Magnetic moments of Rb2VW5O18 (Cmmm)

The starting structure is that of RbW3O9 (P2), with the W on one of its sites replaced by V.

VASP relaxed the atoms and the lattice in PBE+U, with PBE PAW potentials (O, V_pv, Rb_sv, W_sv), a 520 eV cutoff, Gaussian smearing of 0.05 eV, U = 3.25 eV on V d, U = 6.2 eV on W d and 4×3×4 k-points along the computed cell's own vectors. r2SCAN was run once at that geometry, with no U, from the same starting spins. The spins are collinear and spin–orbit coupling is left out, so no moment has an orbital part. An atom's moment is the part within a sphere round it, so the atoms' moments needn't add up to the cell's. In a test, such moments on V to Ni lay typically 0.2 to 0.4 μB from measured ordered moments.

Computing times, on virtual CPUs of a shared Intel Xeon server
Method | k-points | Work | Runs | Total CPU time
PBE+U (VASP) | 4×3×4 | 1 cell of 26 atoms, relaxed | 3 | 88 min
r2SCAN (VASP) | 4×3×4 | 1 cell of 26 atoms, fixed geometry | 1 | 78 min
A total includes any relaxation, mostly from another method's geometry, and further runs for band edges, spin states, other properties or references, whose cells and meshes can differ.

The PBE+U formation energy is against the pure elements, each relaxed by the same method but with no U on V or W. It includes the fitted corrections of Wang et al. (2021) that the Materials Project uses: −0.687 eV for each O, −1.700 eV for each V and −4.438 eV for each W. In a test on known compounds, such values lay typically 0.05 eV per atom from measured enthalpies, and over 0.18 in one case of ten. It doesn't show whether the crystal is stable against other compounds.

The crystal is orthorhombic, Cmmm (No. 65), with a = 7.499 Å, b = 12.930 Å, c = 7.736 Å. These and the sites are of the conventional cell, and the computed one has 26 atoms.

Element | Site | Position | Spin moment in PBE+U (μB) | Spin moment in r2SCAN (μB)
O | 8m | 1/4, 1/4, 0.2479 | 0.00 | 0.00
O | 4k | 0, 0, 0.2434 | −0.01 | −0.03
O | 8p | 0.1878, 0.1059, 0 | 0.00 | 0.00
O | 4j | 0, 0.2936, 1/2 | 0.00 | −0.01
O | 8q | 0.1801, 0.1082, 1/2 | −0.02 | −0.03
O | 4i | 0, 0.2897, 0 | 0.00 | 0.00
V | 2d | 0, 0, 1/2 | 0.96 | 0.74
Rb | 4l | 0, 1/2, 0.2588 | 0.00 | 0.00
W | 4f | 1/4, 1/4, 1/2 | 0.03 | 0.05
W | 4e | 1/4, 1/4, 0 | 0.02 | 0.03
W | 2a | 0, 0, 0 | 0.04 | 0.08

Property | Method and value
Net spin moment of the 26-atom cell | PBE+U gives 1.00 μB, r2SCAN gives 0.83 μB
Formation energy | PBE+U gives −2.289 eV/atom
Volume | PBE+U gives 14.43 Å³ per atom

In PBE+U the state given has parallel spins, and a gap at the computed k-points. Its spins started with sizes of 3 μB on V and 0.6 μB on W. The crystal was relaxed from a start with parallel spins. No other order was tried, so the true one is left open. The relaxation kept the symmetry of the atoms and their starting spins. Any distortions of under 0.02 Å were then averaged out. The crystal started in the space group P2 and ended in Cmmm.